Relaxed structures: ScNbO4

In ScNbO4, every Sc atom was replaced by Al, Ti or In. Each began in the structure of ScNbO4, and the atoms and the lattice relaxed within its symmetry.

AlNbO4 (P21), relaxed in PBE (VASP):
{"group": "P2_1", "cell": {"a": 3.62, "b": 4.777, "c": 8.286, "beta": 99.42}, "sites": [["Al", "2a", 0.236, 0.5003, 0.485], ["Nb", "2a", 0.4196, 0.7663, 0.8257], ["O", "2a", 0.1456, 0.4002, 0.2597], ["O", "2a", 0.268, 0.8823, 0.5223], ["O", "2a", 0.3094, 0.4383, 0.7075], ["O", "2a", 0.3466, 0.0792, 0.9943]]}

TiNbO4 (P21), spin-polarized, relaxed in PBE (VASP):
{"group": "P2_1", "cell": {"a": 3.688, "b": 4.871, "c": 7.866, "beta": 96.55}, "sites": [["Nb", "2a", 0.3949, 0.2657, 0.8285], ["O", "2a", 0.1232, 0.6036, 0.2031], ["O", "2a", 0.1583, 0.552, 0.6602], ["O", "2a", 0.3516, 0.0643, 0.5828], ["O", "2a", 0.3973, 0.0687, 0.0475], ["Ti", "2a", 0.1439, 0.3792, 0.427]]}

InNbO4 (Cmc21), relaxed in PBE (VASP):
{"group": "Cmc2_1", "cell": {"a": 3.577, "b": 17.321, "c": 5.246}, "sites": [["In", "4a", 0, 0.1962, 0.6688], ["Nb", "4a", 0, 0.4187, 0.7004], ["O", "4a", 0, 0.1036, 0.3226], ["O", "4a", 0, 0.288, 0.938], ["O", "4a", 0, 0.353, 0.4059], ["O", "4a", 0, 0.4911, 0.0309]]}

AlNbO4 (P21), held on the lattice of ScNbO4, relaxed in PBE (VASP):
{"group": "P2_1", "cell": {"a": 3.698, "b": 5.249, "c": 8.284, "beta": 102.9}, "sites": [["Al", "2a", 0.2426, 0.5071, 0.4851], ["Nb", "2a", 0.4123, 0.2355, 0.8247], ["O", "2a", 0.1271, 0.6154, 0.2543], ["O", "2a", 0.2593, 0.1441, 0.5187], ["O", "2a", 0.3546, 0.5405, 0.7091], ["O", "2a", 0.4891, 0.8907, 0.9776]]}
